Relaxed structures: BaMgO2

Films of BaMgO2 with (001) faces were cut to different thicknesses. Each has the bulk's composition, and bare surfaces. Indices refer to the conventional cell of the ordered crystal (Pnma). The in-plane lattice was held at the bulk's, and all atoms relaxed.

BaMgO2 (Pnma), relaxed in r2SCAN:
{"group": "Pnma", "cell": {"a": 5.985, "b": 3.484, "c": 12.075}, "sites": [["Ba", "4c", 0.2497, 0.25, 0.8783], ["Mg", "4c", 0.2498, 0.75, 0.6461], ["O", "4c", 0.0004, 0.25, 0.2501], ["O", "4c", 0.25, 0.75, 0.0613]]}

The (001) surface of BaMgO2 (Pnma), 6.0 Å film, relaxed in PBEsol:
8
Lattice="5.9552 0 0 0 3.4649 0 0 0 17.6077" pbc="T T F"
O 1.147 2.599 6.743
Mg 1.526 0.866 7.422
Ba 4.686 2.599 7.476
O 3.1 0.866 8.637
O 0.123 0.866 8.971
Ba 1.709 2.599 10.132
Mg 4.504 0.866 10.186
O 4.124 2.599 10.865

The (001) surface of BaMgO2 (Pnma), 6.0 Å film, relaxed in r2SCAN:
8
Lattice="5.985 0 0 0 3.4838 0 0 0 17.6077" pbc="T T F"
O 1.188 2.613 6.758
Mg 1.526 0.871 7.441
Ba 4.692 2.613 7.448
O 3.106 0.871 8.646
O 0.114 0.871 8.962
Mg 4.519 0.871 10.167
Ba 1.7 2.613 10.16
O 4.18 2.613 10.85

The (001) surface of BaMgO2 (Pnma), 12.0 Å film, relaxed in PBEsol:
16
Lattice="5.9552 0 0 0 3.4649 0 0 0 23.5974" pbc="T T F"
O 1.324 2.599 6.783
Ba 4.823 2.599 7.416
Mg 1.677 0.866 7.505
O 3.265 0.866 8.714
O 0.186 0.866 8.931
Mg 4.626 0.866 10.165
Ba 1.724 2.599 10.257
O 4.425 2.599 11.157
O 1.531 0.866 12.441
Ba 4.232 0.866 13.34
Mg 1.329 2.599 13.433
O 5.77 2.599 14.666
O 2.691 2.599 14.883
Mg 4.278 2.599 16.093
Ba 1.132 0.866 16.181
O 4.631 0.866 16.814

The (001) surface of BaMgO2 (Pnma), 12.0 Å film, relaxed in r2SCAN:
16
Lattice="5.985 0 0 0 3.4838 0 0 0 23.5974" pbc="T T F"
O 1.301 2.613 6.767
Ba 4.765 2.613 7.363
Mg 1.612 0.871 7.493
O 3.198 0.871 8.701
O 0.11 0.871 8.89
Mg 4.578 0.871 10.115
Ba 1.648 2.613 10.264
O 4.446 2.613 11.102
O 1.539 0.871 12.495
Ba 4.337 0.871 13.333
Mg 1.406 2.613 13.482
O 5.875 2.613 14.707
O 2.787 2.613 14.896
Mg 4.373 2.613 16.105
Ba 1.22 0.871 16.234
O 4.684 0.871 16.83

The (001) surface of BaMgO2 (Pnma), 18.0 Å film, relaxed in PBEsol:
24
Lattice="5.9552 0 0 0 3.4649 0 0 0 29.5871" pbc="T T F"
O 1.212 2.599 6.772
Ba 4.72 2.599 7.402
Mg 1.569 0.866 7.502
O 3.154 0.866 8.708
O 0.087 0.866 8.925
Mg 4.517 0.866 10.134
Ba 1.608 2.599 10.285
O 4.368 2.599 11.135
O 1.461 0.866 12.478
Ba 4.347 0.866 13.297
Mg 1.392 2.599 13.504
O 2.868 2.599 14.815
O 5.846 2.599 14.773
Mg 4.37 2.599 16.083
Ba 1.37 0.866 16.29
O 4.439 0.866 17.109
O 1.39 2.599 18.452
Ba 4.586 2.599 19.302
Mg 1.539 0.866 19.453
O 3.064 0.866 20.662
O 0.176 0.866 20.879
Mg 4.547 0.866 22.085
Ba 1.743 2.599 22.185
O 4.189 2.599 22.815

The (001) surface of BaMgO2 (Pnma), 18.0 Å film, relaxed in r2SCAN:
24
Lattice="5.985 0 0 0 3.4838 0 0 0 29.5871" pbc="T T F"
O 1.236 2.613 6.74
Ba 4.707 2.613 7.334
Mg 1.551 0.871 7.471
O 3.134 0.871 8.676
O 0.053 0.871 8.866
Mg 4.515 0.871 10.073
Ba 1.578 2.613 10.264
O 4.411 2.613 11.064
O 1.469 0.871 12.505
Ba 4.427 0.871 13.271
Mg 1.442 2.613 13.521
O 2.934 2.613 14.801
O 5.927 2.613 14.786
Mg 4.435 2.613 16.066
Ba 1.435 0.871 16.316
O 4.462 0.871 17.083
O 1.419 2.613 18.523
Ba 4.571 2.613 19.323
Mg 1.522 0.871 19.514
O 3.046 0.871 20.721
O 0.141 0.871 20.911
Mg 4.543 0.871 22.116
Ba 1.715 2.613 22.253
O 4.229 2.613 22.847
